Relaxed structures: Ge2TeSe

In Ge2TeSe, every Ge atom was replaced by Cd, Sn or Pb. Each began in the structure of Ge2TeSe, and the atoms and the lattice relaxed within its symmetry.

Ge2TeSe (Pmc21), relaxed in rev-vdW-DF2 (VASP):
{"group": "Pmc2_1", "cell": {"a": 4.062, "b": 4.458, "c": 11.434}, "sites": [["Ge", "2a", 0, 0.1146, 0.6226], ["Ge", "2b", 0.5, 0.324, 0.3678], ["Se", "2b", 0.5, 0.2627, 0.1457], ["Te", "2a", 0, 0.2463, 0.8638]]}

Cd2TeSe (P4mm), unstable to distortion according to a learned potential, relaxed in rev-vdW-DF2 (VASP):
{"group": "P4mm", "cell": {"a": 4.165, "c": 5.929}, "sites": [["Cd", "1a", 0, 0, 0.2519], ["Cd", "1b", 0.5, 0.5, 0.7436], ["Se", "1b", 0.5, 0.5, 0.2514], ["Te", "1a", 0, 0, 0.7531]]}

Sn2TeSe (Pmc21), relaxed in rev-vdW-DF2 (VASP):
{"group": "Pmc2_1", "cell": {"a": 4.335, "b": 4.622, "c": 11.962}, "sites": [["Se", "2b", 0.5, 0.2699, 0.1456], ["Sn", "2a", 0, 0.1225, 0.6156], ["Sn", "2b", 0.5, 0.3088, 0.3753], ["Te", "2a", 0, 0.2406, 0.8634]]}

Pb2TeSe (Pmc21), relaxed in rev-vdW-DF2 (VASP):
{"group": "Pmc2_1", "cell": {"a": 4.487, "b": 4.491, "c": 12.837}, "sites": [["Pb", "2a", 0, 0.0159, 0.1261], ["Pb", "2b", 0.5, 0.4984, 0.3623], ["Se", "2b", 0.5, 0.4972, 0.1302], ["Te", "2a", 0, 0.0024, 0.8814]]}

Sn2TeSe (Pmc21), held on the lattice of Ge2TeSe, relaxed in rev-vdW-DF2 (VASP):
{"group": "Pmc2_1", "cell": {"a": 4.081, "b": 4.409, "c": 11.59}, "sites": [["Se", "2b", 0.5, 0.2709, 0.1446], ["Sn", "2a", 0, 0.1621, 0.6106], ["Sn", "2b", 0.5, 0.2742, 0.3821], ["Te", "2a", 0, 0.2465, 0.8628]]}
